Relaxed structures: Sn2Ge3Si3

Hydrostatic pressure was applied to Sn2Ge3Si3. The atoms and the lattice relaxed at each pressure.

Sn2Ge3Si3 (P3m1), relaxed in PBEsol (GPAW):
{"group": "P3m1", "cell": {"a": 4.085, "c": 13.478}, "sites": [["Ge", "1a", 0, 0, 0.4086], ["Ge", "1a", 0, 0, 0.9063], ["Ge", "1b", "1/3", "2/3", 0.1753], ["Si", "1a", 0, 0, 0.5877], ["Si", "1b", "1/3", "2/3", 0.3542], ["Si", "1c", "2/3", "1/3", 0.6374], ["Sn", "1a", 0, 0, 0.0997], ["Sn", "1c", "2/3", "1/3", 0.8308]]}

Sn2Ge3Si3 (P3m1), at 2 GPa, relaxed in PBEsol (GPAW):
{"group": "P3m1", "cell": {"a": 4.046, "c": 13.362}, "sites": [["Ge", "1a", 0, 0, 0.4087], ["Ge", "1a", 0, 0, 0.9064], ["Ge", "1b", "1/3", "2/3", 0.1757], ["Si", "1a", 0, 0, 0.5879], ["Si", "1b", "1/3", "2/3", 0.3546], ["Si", "1c", "2/3", "1/3", 0.637], ["Sn", "1a", 0, 0, 0.0995], ["Sn", "1c", "2/3", "1/3", 0.8303]]}

Sn2Ge3Si3 (P3m1), at 4 GPa, relaxed in PBEsol (GPAW):
{"group": "P3m1", "cell": {"a": 4.012, "c": 13.258}, "sites": [["Ge", "1a", 0, 0, 0.4087], ["Ge", "1a", 0, 0, 0.9064], ["Ge", "1b", "1/3", "2/3", 0.176], ["Si", "1a", 0, 0, 0.5881], ["Si", "1b", "1/3", "2/3", 0.355], ["Si", "1c", "2/3", "1/3", 0.6366], ["Sn", "1a", 0, 0, 0.0994], ["Sn", "1c", "2/3", "1/3", 0.8298]]}

Sn2Ge3Si3 (P3m1), at 8 GPa, relaxed in PBEsol (GPAW):
{"group": "P3m1", "cell": {"a": 3.944, "c": 13.095}, "sites": [["Ge", "1a", 0, 0, 0.4094], ["Ge", "1a", 0, 0, 0.9066], ["Ge", "1b", "1/3", "2/3", 0.1778], ["Si", "1a", 0, 0, 0.5887], ["Si", "1b", "1/3", "2/3", 0.3563], ["Si", "1c", "2/3", "1/3", 0.635], ["Sn", "1a", 0, 0, 0.0986], ["Sn", "1c", "2/3", "1/3", 0.8275]]}
